Relaxed structures: TaSeS

In a sheet of TaSeS, every Ta atom was replaced by Nb, W or Re. Each began in the structure of TaSeS, and the atoms and the in-plane lattice relaxed within its symmetry.

A sheet of NbSeS, relaxed in PBE (VASP):
9
Lattice="0 5.8911 0 -5.1019 -2.9456 0 0 0 16.4843" pbc="T T F"
Se -1.701 -0.982 6.498
S -3.401 1.964 6.741
S 0 1.964 6.741
Nb -3.402 0 8.243
Nb 0 0 8.243
Nb -1.701 2.945 8.243
S -1.701 -0.982 9.744
Se -3.401 1.964 9.986
Se 0 1.964 9.986

A sheet of WSeS, relaxed in PBE (VASP):
9
Lattice="0 5.6287 0 -4.8746 -2.8144 0 0 0 16.457" pbc="T T F"
Se -1.625 -0.938 6.496
S -3.25 1.876 6.71
S 0 1.876 6.71
W -3.249 -0.001 8.236
W -0.001 -0.001 8.236
W -1.625 2.816 8.236
S -1.625 -0.938 9.753
Se -3.25 1.876 9.963
Se 0 1.876 9.963

A sheet of ReSeS, unstable to distortion according to a learned potential, relaxed in PBE (VASP):
9
Lattice="0 5.5328 0 -4.7916 -2.7664 0 0 0 16.4159" pbc="T T F"
Se -1.597 -0.922 6.65
S -3.194 1.844 6.583
S 0 1.844 6.583
Re -4.612 -2.663 8.209
Re -3.374 0.104 8.209
Re -1.597 2.559 8.209
S -1.597 -0.922 9.51
Se -3.194 1.844 10.082
Se 0 1.844 10.082

A sheet of ReSeS, held on the lattice of TaSeS, relaxed in PBE (VASP):
9
Lattice="0 5.8884 0 -5.0995 -2.9442 0 0 0 16.2235" pbc="T T F"
Se -1.7 -0.981 6.478
S -3.4 1.963 6.714
S 0 1.963 6.714
Re -5.089 -2.938 8.089
Re -3.41 0.006 8.089
Re -1.7 2.932 8.089
S -1.7 -0.981 9.43
Se -3.4 1.963 9.701
Se 0 1.963 9.701
